Relaxed structures: K3As

The amount of Ca in K3As was varied, by putting it in place of one K atom (11-fold site) in cells of 24 and 8 atoms. In each cell the atoms and the lattice relaxed.

K3As (P63/mmc), relaxed in PBEsol (Quantum ESPRESSO):
{"group": "P6_3/mmc", "cell": {"a": 5.724, "c": 10.137}, "sites": [["As", "2c", "1/3", "2/3", 0.25], ["K", "2b", 0, 0, 0.25], ["K", "4f", "1/3", "2/3", 0.58]]}

Ca substituting for K (11-fold site) in K3As (P63/mmc), 5.56% Ca, spin-polarized, relaxed in PBEsol (Quantum ESPRESSO):
{"group": "P31m", "cell": {"a": 9.915, "c": 10.118}, "sites": [["As", "1a", 0, 0, 0.3088], ["As", "2b", "1/3", "2/3", 0.2361], ["As", "3c", 0, 0.3018, 0.7406], ["Ca", "1a", 0, 0, 0.6066], ["K", "1a", 0, 0, 0.9535], ["K", "2b", "1/3", "2/3", 0.5613], ["K", "2b", "1/3", "2/3", 0.9129], ["K", "3c", 0, 0.3259, 0.4169], ["K", "3c", 0, 0.3485, 0.0743], ["K", "3c", 0, 0.6511, 0.7482], ["K", "3c", 0, 0.6691, 0.2568]]}

Ca substituting for K (11-fold site) in K3As (P63/mmc), 16.7% Ca, relaxed in PBEsol (Quantum ESPRESSO):
8
Lattice="5.6679 0 0 -2.8339 4.9085 0 0 0 10.1707" pbc="T T T"
K 2.834 1.636 0.628
K 0 0 2.714
As 0 3.272 2.952
K 2.834 1.636 4.024
Ca 0 3.272 5.829
As 2.834 1.636 7.185
K 0 0 7.69
K 0 3.272 9.661
